Relaxed structures: Ba2SiO4

In Ba2SiO4, one O atom in 16 (site 2 of 3) was replaced by H or S. All runs used one cell of 28 atoms, in which the atoms and the lattice relaxed.

Ba2SiO4 (Pnma), relaxed in r2SCAN+D3(BJ)-ATM:
{"group": "Pnma", "cell": {"a": 7.504, "b": 5.781, "c": 10.214}, "sites": [["Ba", "4c", 0.0094, 0.25, 0.1939], ["Ba", "4c", 0.1605, 0.75, 0.4146], ["O", "4c", 0.0116, 0.75, 0.0849], ["O", "4c", 0.1941, 0.25, 0.4285], ["O", "8d", 0.1919, 0.0184, 0.6499], ["Si", "4c", 0.2285, 0.75, 0.0794]]}

Ba2SiO4 (Pnma), relaxed in HISS:
{"group": "Pnma", "cell": {"a": 7.476, "b": 5.783, "c": 10.233}, "sites": [["Ba", "4c", 0.0075, 0.25, 0.1949], ["Ba", "4c", 0.1612, 0.75, 0.4172], ["O", "4c", 0.0111, 0.75, 0.0823], ["O", "4c", 0.1936, 0.25, 0.4301], ["O", "8d", 0.1944, 0.0197, 0.6498], ["Si", "4c", 0.2273, 0.75, 0.0794]]}

H substituting for O (site 2 of 3) in Ba2SiO4 (Pnma), 1 in 16, spin-polarized, relaxed in PBEsol:
28
Lattice="0 -5.7518 0 -7.4854 0 -0.085 -0.1157 0 -10.3076" pbc="T T T"
H -0.337 -4.314 -9.744
O -5.268 -1.438 -9.665
Ba -5.166 -4.314 -9.562
Si -1.872 -4.314 -9.543
O -2.327 -5.677 -8.793
O -2.327 -2.951 -8.793
Ba -0.094 -1.438 -8.213
Ba -3.832 -1.438 -7.181
O -6.017 -5.67 -6.729
O -6.017 -2.958 -6.729
Si -5.442 -4.314 -6.005
O -3.807 -4.314 -5.999
Ba -1.231 -4.314 -5.99
O -1.489 -1.438 -5.89
O -6.071 -4.314 -4.467
Ba -6.305 -1.438 -4.371
O -3.722 -1.438 -4.317
Si -2.087 -1.438 -4.343
O -1.485 -2.779 -3.61
O -1.485 -0.097 -3.61
Ba -3.732 -4.314 -3.188
Ba -7.489 -4.314 -2.181
O -5.277 -2.793 -1.624
O -5.277 -0.083 -1.624
O -7.47 -1.438 -0.86
Si -5.831 -1.438 -0.879
O -2.386 -4.314 -0.758
Ba -2.572 -1.438 -0.825

H substituting for O (site 2 of 3) in Ba2SiO4 (Pnma), 1 in 16, spin-polarized, relaxed in r2SCAN:
28
Lattice="0 -5.8039 0 -7.5321 0 -0.1024 -0.1391 0 -10.422" pbc="T T T"
H -0.408 -4.353 -9.983
O -5.385 -1.451 -9.764
Si -1.912 -4.353 -9.684
Ba -5.233 -4.353 -9.619
O -2.408 -5.719 -8.969
O -2.408 -2.987 -8.969
Ba -0.15 -1.451 -8.278
Ba -3.866 -1.451 -7.269
O -6.034 -5.71 -6.787
O -6.034 -2.996 -6.787
Si -5.467 -4.353 -6.07
O -3.84 -4.353 -6.068
Ba -1.235 -4.353 -6.075
O -1.517 -1.451 -5.934
O -6.085 -4.353 -4.536
Ba -6.333 -1.451 -4.431
O -3.725 -1.451 -4.351
Si -2.098 -1.451 -4.388
O -1.494 -2.78 -3.651
O -1.494 -0.122 -3.651
Ba -3.748 -4.353 -3.214
Ba -7.531 -4.353 -2.253
O -5.318 -2.799 -1.612
O -5.318 -0.103 -1.612
Si -5.877 -1.451 -0.876
Ba -2.583 -1.451 -0.882
O -2.391 -4.353 -0.791
O -7.508 -1.451 -0.836

H substituting for O (site 2 of 3) in Ba2SiO4 (Pnma), 1 in 16, spin-polarized, relaxed in r2SCAN+D3(BJ)-ATM:
28
Lattice="0 -5.7839 0 -7.5025 0 -0.0878 -0.1188 0 -10.3774" pbc="T T T"
H -0.358 -4.338 -9.934
O -5.344 -1.446 -9.702
Ba -5.176 -4.338 -9.563
Si -1.866 -4.338 -9.62
O -2.387 -5.703 -8.92
O -2.387 -2.972 -8.92
Ba -0.143 -1.446 -8.251
Ba -3.849 -1.446 -7.233
O -6.02 -5.691 -6.756
O -6.02 -2.985 -6.756
Ba -1.225 -4.338 -6.05
Si -5.448 -4.338 -6.04
O -3.823 -4.338 -6.048
O -1.502 -1.446 -5.908
O -6.06 -4.338 -4.507
Ba -6.313 -1.446 -4.394
Si -2.086 -1.446 -4.365
O -3.712 -1.446 -4.328
O -1.483 -2.773 -3.629
O -1.483 -0.119 -3.629
Ba -3.724 -4.338 -3.194
Ba -7.492 -4.338 -2.22
O -5.275 -2.791 -1.593
O -5.275 -0.101 -1.593
Si -5.843 -1.446 -0.862
Ba -2.571 -1.446 -0.882
O -2.36 -4.338 -0.776
O -7.472 -1.446 -0.838

H substituting for O (site 2 of 3) in Ba2SiO4 (Pnma), 1 in 16, spin-polarized, relaxed in HISS:
28
Lattice="0 -5.7823 0 -7.4952 0 -0.1178 -0.1599 0 -10.4115" pbc="T T T"
H -0.445 -4.337 -10.005
O -5.382 -1.446 -9.779
Si -1.931 -4.337 -9.696
Ba -5.231 -4.337 -9.641
O -2.411 -5.692 -8.979
O -2.411 -2.981 -8.979
Ba -0.16 -1.446 -8.255
Ba -3.848 -1.446 -7.271
O -5.993 -5.687 -6.779
O -5.993 -2.987 -6.779
Si -5.435 -4.337 -6.068
Ba -1.223 -4.337 -6.05
O -3.82 -4.337 -6.049
O -1.518 -1.446 -5.925
O -6.06 -4.337 -4.547
Ba -6.302 -1.446 -4.455
O -3.71 -1.446 -4.359
Si -2.096 -1.446 -4.389
O -1.496 -2.766 -3.659
O -1.496 -0.125 -3.659
Ba -3.743 -4.337 -3.211
Ba -7.509 -4.337 -2.277
O -5.318 -2.787 -1.618
O -5.318 -0.104 -1.618
Si -5.863 -1.446 -0.885
Ba -2.575 -1.446 -0.863
O -2.404 -4.337 -0.795
O -7.48 -1.446 -0.823

S substituting for O (site 2 of 3) in Ba2SiO4 (Pnma), 1 in 16, relaxed in HSE06:
28
Lattice="0 -5.8112 0 -7.804 0 -0.0328 -0.044 0 -10.333" pbc="T T T"
Ba -5.033 -4.358 -9.706
Si -2.073 -4.358 -9.594
O -5.599 -1.453 -9.603
S -0.05 -4.358 -9.131
O -2.706 -5.719 -8.988
O -2.706 -2.998 -8.988
Ba -0.04 -1.453 -8.168
Ba -4.05 -1.453 -7.209
O -6.291 -5.73 -6.567
O -6.291 -2.987 -6.567
O -4.045 -4.358 -5.994
O -1.657 -1.453 -5.98
Si -5.68 -4.358 -5.919
Ba -1.28 -4.358 -5.945
Si -2.117 -1.453 -4.397
O -6.205 -4.358 -4.347
Ba -6.422 -1.453 -4.245
O -3.742 -1.453 -4.237
O -1.487 -2.8 -3.708
O -1.487 -0.106 -3.708
Ba -3.826 -4.358 -3.204
Ba -7.711 -4.358 -2.114
O -5.407 -2.793 -1.557
O -5.407 -0.113 -1.557
O -7.665 -1.453 -1.019
Ba -2.529 -1.453 -0.961
O -2.33 -4.358 -0.869
Si -6.037 -1.453 -0.839

S substituting for O (site 2 of 3) in Ba2SiO4 (Pnma), 1 in 16, relaxed in PBEsol:
28
Lattice="0 -5.753 0 -7.7343 0 -0.014 -0.0193 0 -10.2209" pbc="T T T"
Ba -4.913 -4.315 -9.572
Si -1.986 -4.315 -9.471
O -5.492 -1.438 -9.454
S -7.692 -4.315 -9.072
O -2.604 -5.685 -8.843
O -2.604 -2.944 -8.843
Ba -0.071 -1.438 -8.112
Ba -4.027 -1.438 -7.11
O -6.271 -5.694 -6.491
O -6.271 -2.935 -6.491
O -4 -4.315 -5.966
Si -5.644 -4.315 -5.857
Ba -1.264 -4.315 -5.914
O -1.628 -1.438 -5.926
O -6.159 -4.315 -4.272
Si -2.101 -1.438 -4.341
Ba -6.409 -1.438 -4.183
O -3.736 -1.438 -4.179
O -1.465 -2.79 -3.646
O -1.465 -0.087 -3.646
Ba -3.782 -4.315 -3.169
Ba -7.629 -4.315 -2.063
O -5.324 -2.782 -1.528
O -5.324 -0.094 -1.528
O -7.604 -1.438 -0.997
Ba -2.527 -1.438 -0.962
O -2.325 -4.315 -0.858
Si -5.965 -1.438 -0.808

S substituting for O (site 2 of 3) in Ba2SiO4 (Pnma), 1 in 16, relaxed in r2SCAN:
28
Lattice="0 -5.8042 0 -7.8091 0 -0.0178 -0.0244 0 -10.2903" pbc="T T T"
Ba -4.983 -4.353 -9.613
Si -2.023 -4.353 -9.537
O -5.559 -1.451 -9.539
S -7.803 -4.353 -9.154
O -2.636 -5.715 -8.905
O -2.636 -2.991 -8.905
Ba -0.069 -1.451 -8.163
Ba -4.067 -1.451 -7.158
O -6.326 -5.725 -6.537
O -6.326 -2.981 -6.537
O -4.068 -4.353 -6.01
Ba -1.287 -4.353 -5.962
Si -5.705 -4.353 -5.899
O -1.649 -1.451 -5.95
Si -2.116 -1.451 -4.37
O -6.211 -4.353 -4.32
Ba -6.467 -1.451 -4.203
O -3.744 -1.451 -4.209
O -1.485 -2.797 -3.676
O -1.485 -0.105 -3.676
Ba -3.821 -4.353 -3.188
Ba -7.703 -4.353 -2.087
O -5.376 -2.79 -1.535
O -5.376 -0.112 -1.535
O -7.645 -1.451 -1.018
Ba -2.55 -1.451 -0.978
O -2.348 -4.353 -0.847
Si -6.015 -1.451 -0.821

S substituting for O (site 2 of 3) in Ba2SiO4 (Pnma), 1 in 16, relaxed in r2SCAN+D3(BJ)-ATM:
28
Lattice="0 -5.7827 0 -7.7833 0 -0.0144 -0.0198 0 -10.2454" pbc="T T T"
Ba -4.95 -4.337 -9.555
Si -2.003 -4.337 -9.491
O -5.528 -1.446 -9.488
S -7.758 -4.337 -9.122
O -2.609 -5.697 -8.852
O -2.609 -2.977 -8.852
Ba -0.081 -1.446 -8.138
Ba -4.06 -1.446 -7.119
O -6.319 -5.707 -6.509
O -6.319 -2.967 -6.509
O -4.058 -4.337 -6
Ba -1.28 -4.337 -5.951
Si -5.693 -4.337 -5.876
O -1.641 -1.446 -5.926
O -6.191 -4.337 -4.296
Si -2.108 -1.446 -4.349
Ba -6.461 -1.446 -4.177
O -3.734 -1.446 -4.185
O -1.475 -2.789 -3.655
O -1.475 -0.102 -3.655
Ba -3.805 -4.337 -3.176
Ba -7.673 -4.337 -2.071
O -5.347 -2.782 -1.525
O -5.347 -0.109 -1.525
O -7.617 -1.446 -1.015
Ba -2.552 -1.446 -0.981
O -2.346 -4.337 -0.841
Si -5.989 -1.446 -0.813

S substituting for O (site 2 of 3) in Ba2SiO4 (Pnma), 1 in 16, relaxed in HISS:
28
Lattice="0 -5.7849 0 -7.7699 0 -0.0257 -0.0346 0 -10.2755" pbc="T T T"
Ba -4.982 -4.339 -9.634
Si -2.038 -4.339 -9.531
O -5.552 -1.446 -9.546
S -7.793 -4.339 -9.13
O -2.656 -5.691 -8.916
O -2.656 -2.987 -8.916
Ba -0.057 -1.446 -8.132
Ba -4.041 -1.446 -7.163
O -6.28 -5.701 -6.527
O -6.28 -2.977 -6.527
O -4.042 -4.339 -5.977
Si -5.667 -4.339 -5.888
Ba -1.271 -4.339 -5.931
O -1.645 -1.446 -5.937
Si -2.106 -1.446 -4.366
O -6.181 -4.339 -4.323
Ba -6.413 -1.446 -4.206
O -3.722 -1.446 -4.209
O -1.481 -2.783 -3.678
O -1.481 -0.109 -3.678
Ba -3.805 -4.339 -3.183
Ba -7.673 -4.339 -2.097
O -5.369 -2.776 -1.543
O -5.369 -0.116 -1.543
O -7.616 -1.446 -1.013
Ba -2.529 -1.446 -0.969
O -2.33 -4.339 -0.849
Si -5.998 -1.446 -0.83
